Relaxed structures: ZrNbSn2S8

In ZrNbSn2S8, one Sn atom in 8 (site 2 of 2) was replaced by Al or In. All runs used one cell of 48 atoms, in which the atoms and the lattice relaxed.

ZrNbSn2S8 (Pm), relaxed in HSE06+D3(BJ):
{"group": "Pm", "cell": {"a": 6.348, "b": 3.554, "c": 11.338, "beta": 90.39}, "sites": [["Nb", "1b", 0.8424, 0.5, 0.1416], ["S", "1a", 0.3296, 0, 0.7536], ["S", "1a", 0.6675, 0, 0.252], ["S", "1a", 0.9812, 0, 0.0048], ["S", "1a", 0.9985, 0, 0.4956], ["S", "1b", 0.1608, 0.5, 0.2472], ["S", "1b", 0.4971, 0.5, 0.4947], ["S", "1b", 0.5308, 0.5, 0.9983], ["S", "1b", 0.8299, 0.5, 0.7534], ["Sn", "1a", 0.3343, 0, 0.1095], ["Sn", "1b", 0.164, 0.5, 0.6247], ["Zr", "1a", 0.6637, 0, 0.6245]]}

Al substituting for Sn (site 2 of 2) in ZrNbSn2S8 (Pm), 1 in 8, relaxed in r2SCAN+D3(BJ):
48
Lattice="6.393 -7.1715 0.0051 6.393 7.1715 0.0051 -6.3822 0 11.7365" pbc="T T T"
S 3.007 -1.815 0.006
S 0.082 0 0.026
S 3.007 1.815 0.006
S 6.517 -3.562 0.102
S 6.534 0 0.141
S 6.517 3.562 0.102
S 9.513 -1.635 0.165
S 9.513 1.635 0.165
Al 10.854 0 1.222
Sn 4.258 -3.606 1.305
Sn 4.242 0 1.29
Sn 4.258 3.606 1.305
Nb 0.958 -1.796 1.581
Nb 0.958 1.796 1.581
Nb 7.46 -1.742 1.732
Nb 7.46 1.742 1.732
S 5.313 -5.507 2.785
S 2.113 0 2.845
S 5.313 5.507 2.785
S 2.112 -3.555 2.912
S 5.373 -1.808 2.861
S 5.373 1.808 2.861
S 2.112 3.555 2.912
S 8.417 0 3.058
S 3.204 -5.378 5.865
S 6.393 -3.594 5.863
S 3.189 -1.792 5.852
S 0.001 0 5.868
S 6.397 0 5.862
S 3.189 1.792 5.852
S 6.393 3.594 5.863
S 3.204 5.378 5.865
Zr 2.148 -3.586 7.341
Sn -1.045 -1.793 7.34
Sn 5.335 -1.794 7.317
Zr 2.15 0 7.345
Sn -1.045 1.793 7.34
Sn 5.335 1.794 7.317
Zr 2.148 3.586 7.341
Zr 8.545 0 7.35
S 1.089 -5.378 8.796
S 4.296 -3.578 8.807
S 1.103 -1.793 8.813
S -2.096 0 8.811
S 4.299 0 8.797
S 1.103 1.793 8.813
S 4.296 3.578 8.807
S 1.089 5.378 8.796

Al substituting for Sn (site 2 of 2) in ZrNbSn2S8 (Pm), 1 in 8, relaxed in rVV10:
48
Lattice="6.5219 -7.2859 -0.0029 6.5219 7.2859 -0.0029 -6.5254 0 11.6731" pbc="T T T"
S 0.103 0 0.007
S 6.691 -3.615 0.072
S 9.682 -1.629 0.144
S 6.706 0 0.111
S 9.682 1.629 0.144
S 6.691 3.615 0.072
Al 11.11 0 1.127
Sn 4.354 -3.659 1.21
Sn 4.325 0 1.18
Sn 4.354 3.659 1.21
Nb 0.973 -1.835 1.632
Nb 0.973 1.835 1.632
Nb 7.579 -1.777 1.772
Nb 7.579 1.777 1.772
S 5.437 -5.614 2.781
S 2.149 0 2.844
S 5.437 5.614 2.781
S 2.13 -3.607 2.924
S 5.492 -1.838 2.875
S 5.492 1.838 2.875
S 2.13 3.607 2.924
S 8.537 0 3.08
S 3.249 -5.465 5.805
S 0.009 -3.631 5.796
S 3.226 -1.822 5.781
S 0.007 0 5.81
S 6.536 0 5.792
S 3.226 1.822 5.781
S 0.009 3.631 5.796
S 3.249 5.465 5.805
Zr 2.181 -3.646 7.283
Sn -1.067 -1.823 7.321
Sn 5.433 -1.823 7.273
Zr 2.183 0 7.284
Zr 8.709 0 7.29
Sn -1.067 1.823 7.321
Sn 5.433 1.823 7.273
Zr 2.181 3.646 7.283
S 1.128 -5.463 8.761
S 4.346 -3.63 8.787
S 1.152 -1.822 8.782
S -2.173 0 8.805
S 4.349 0 8.771
S 1.152 1.822 8.782
S 4.346 3.63 8.787
S 1.128 5.463 8.761
S -3.517 -1.849 11.616
S -3.517 1.849 11.616

Al substituting for Sn (site 2 of 2) in ZrNbSn2S8 (Pm), 1 in 8, relaxed in HSE06+D3(BJ):
48
Lattice="6.2954 -7.0782 0.0174 6.2954 7.0782 0.0174 -6.2619 0 11.3482" pbc="T T T"
S 0.001 0 0.049
S 6.432 -3.518 0.066
S 9.359 -1.637 0.101
S 6.458 0 0.091
S 9.359 1.637 0.101
S 6.432 3.518 0.066
Sn 4.191 -3.558 1.246
Sn 4.201 0 1.221
Sn 4.191 3.558 1.246
Al 10.536 0 1.336
Nb 0.923 -1.747 1.555
Nb 0.923 1.747 1.555
Nb 7.355 -1.745 1.675
Nb 7.355 1.745 1.675
S 5.219 -5.395 2.787
S 5.303 -1.768 2.807
S 2.086 0 2.812
S 5.303 1.768 2.807
S 5.219 5.395 2.787
S 2.091 -3.501 2.868
S 8.463 0 2.922
S 2.091 3.501 2.868
S 3.176 -5.308 5.634
S 6.31 -3.546 5.643
S 3.163 -1.772 5.616
S 0.012 0 5.632
S 6.316 0 5.636
S 3.163 1.772 5.616
S 6.31 3.546 5.643
S 3.176 5.308 5.634
Zr 2.134 -3.541 7.111
Sn -1.011 -1.771 7.108
Sn 5.273 -1.769 7.095
Zr 2.136 0 7.102
Zr 8.428 0 7.126
Sn -1.011 1.771 7.108
Sn 5.273 1.769 7.095
Zr 2.134 3.541 7.111
S 1.089 -5.309 8.57
S 4.25 -3.53 8.584
S 1.105 -1.767 8.581
S -2.045 0 8.573
S 4.252 0 8.569
S 1.105 1.767 8.581
S 4.25 3.53 8.584
S 1.089 5.309 8.57
S -3.313 -1.778 11.318
S -3.313 1.778 11.318

In substituting for Sn (site 2 of 2) in ZrNbSn2S8 (Pm), 1 in 8, relaxed in r2SCAN+D3(BJ):
48
Lattice="6.4234 -7.2019 0.0116 6.4234 7.2019 0.0116 -6.4012 0 11.7264" pbc="T T T"
S 3.046 -1.817 0.028
S 0.223 0 0.027
S 3.046 1.817 0.028
S 6.533 -3.601 0.116
S 9.442 -1.81 0.067
S 6.568 0 0.145
S 9.442 1.81 0.067
S 6.533 3.601 0.116
Sn 4.28 -3.605 1.312
Sn 4.281 0 1.291
In 10.752 0 1.258
Sn 4.28 3.605 1.312
Nb 0.976 -1.78 1.608
Nb 0.976 1.78 1.608
Nb 7.478 -1.781 1.724
Nb 7.478 1.781 1.724
S 5.395 -5.411 2.867
S 2.131 -3.577 2.91
S 5.409 -1.811 2.865
S 2.131 0 2.875
S 5.409 1.811 2.865
S 2.131 3.577 2.91
S 5.395 5.411 2.867
S 8.475 0 3.02
S 3.225 -5.402 5.869
S 0.013 -3.6 5.864
S 3.223 -1.799 5.864
S 0.013 0 5.865
S 6.435 0 5.88
S 3.223 1.799 5.864
S 0.013 3.6 5.864
S 3.225 5.402 5.869
Zr 2.169 -3.6 7.339
Sn -1.044 -1.801 7.325
Sn 5.374 -1.801 7.333
Zr 2.169 0 7.341
Sn -1.044 1.801 7.325
Sn 5.374 1.801 7.333
Zr 2.169 3.6 7.339
Zr 8.595 0 7.356
S 1.108 -5.4 8.792
S 4.325 -3.599 8.801
S 1.11 -1.8 8.796
S -2.096 0 8.793
S 4.325 0 8.803
S 1.11 1.8 8.796
S 4.325 3.599 8.801
S 1.108 5.4 8.792

In substituting for Sn (site 2 of 2) in ZrNbSn2S8 (Pm), 1 in 8, relaxed in rVV10:
48
Lattice="6.5542 -7.3179 0.009 6.5542 7.3179 0.009 -6.5362 0 11.6521" pbc="T T T"
S 9.573 -1.849 0.015
S 0.292 0 0.008
S 9.573 1.849 0.015
S 6.704 -3.66 0.102
S 6.73 0 0.127
S 6.704 3.66 0.102
In 11.026 0 1.011
Sn 4.376 -3.661 1.226
Sn 4.358 0 1.215
Sn 4.376 3.661 1.226
Nb 0.992 -1.831 1.694
Nb 0.992 1.831 1.694
Nb 7.602 -1.799 1.773
Nb 7.602 1.799 1.773
S 5.506 -5.533 2.855
S 2.154 -3.641 2.932
S 5.536 -1.839 2.895
S 2.149 0 2.909
S 5.536 1.839 2.895
S 2.154 3.641 2.932
S 5.506 5.533 2.855
S 8.654 0 3.009
S 3.279 -5.489 5.804
S 0.028 -3.655 5.801
S 3.277 -1.828 5.798
S 0.026 0 5.803
S 6.583 0 5.816
S 3.277 1.828 5.798
S 0.028 3.655 5.801
S 3.279 5.489 5.804
Zr 2.21 -3.659 7.274
Sn -1.061 -1.83 7.304
Sn 5.489 -1.831 7.304
Zr 2.207 0 7.271
Zr 8.769 0 7.289
Sn -1.061 1.83 7.304
Sn 5.489 1.831 7.304
Zr 2.21 3.659 7.274
S 1.162 -5.486 8.756
S 4.381 -3.656 8.784
S 1.165 -1.829 8.761
S -2.171 0 8.781
S 4.378 0 8.784
S 1.165 1.829 8.761
S 4.381 3.656 8.784
S 1.162 5.486 8.756
S -3.488 -1.847 11.639
S -3.488 1.847 11.639

In substituting for Sn (site 2 of 2) in ZrNbSn2S8 (Pm), 1 in 8, relaxed in HSE06+D3(BJ):
48
Lattice="6.3424 -7.1064 0.013 6.3424 7.1064 0.013 -6.3173 0 11.3481" pbc="T T T"
S 9.314 -1.793 0.019
S 9.314 1.793 0.019
S 6.454 -3.557 0.073
S 6.494 0 0.098
S 6.454 3.557 0.073
Sn 4.233 0 1.226
In 10.625 0 1.194
Sn 4.228 -3.55 1.261
Sn 4.228 3.55 1.261
Nb 0.951 -1.749 1.575
Nb 0.951 1.749 1.575
Nb 7.393 -1.76 1.671
Nb 7.393 1.76 1.671
S 5.311 -5.337 2.826
S 5.337 -1.78 2.806
S 2.118 0 2.823
S 5.337 1.78 2.806
S 5.311 5.337 2.826
S 2.113 -3.527 2.864
S 2.113 3.527 2.864
S 8.375 0 2.975
S 3.195 -5.33 5.634
S 6.352 -3.554 5.646
S 3.191 -1.775 5.624
S 0.011 0 5.635
S 3.191 1.775 5.624
S 6.352 3.554 5.646
S 3.195 5.33 5.634
S 6.351 0 5.652
Zr 2.143 -3.552 7.096
Sn -1.026 -1.777 7.101
Sn 5.309 -1.777 7.107
Zr 2.144 0 7.097
Zr 8.489 0 7.117
Sn -1.026 1.777 7.101
Sn 5.309 1.777 7.107
Zr 2.143 3.552 7.096
S 1.098 -5.327 8.558
S 4.27 -3.55 8.569
S 1.101 -1.776 8.563
S -2.069 0 8.562
S 4.269 0 8.571
S 1.101 1.776 8.563
S 4.27 3.55 8.569
S 1.098 5.327 8.558
S -3.326 -1.793 11.336
S -6.086 0 11.326
S -3.326 1.793 11.336
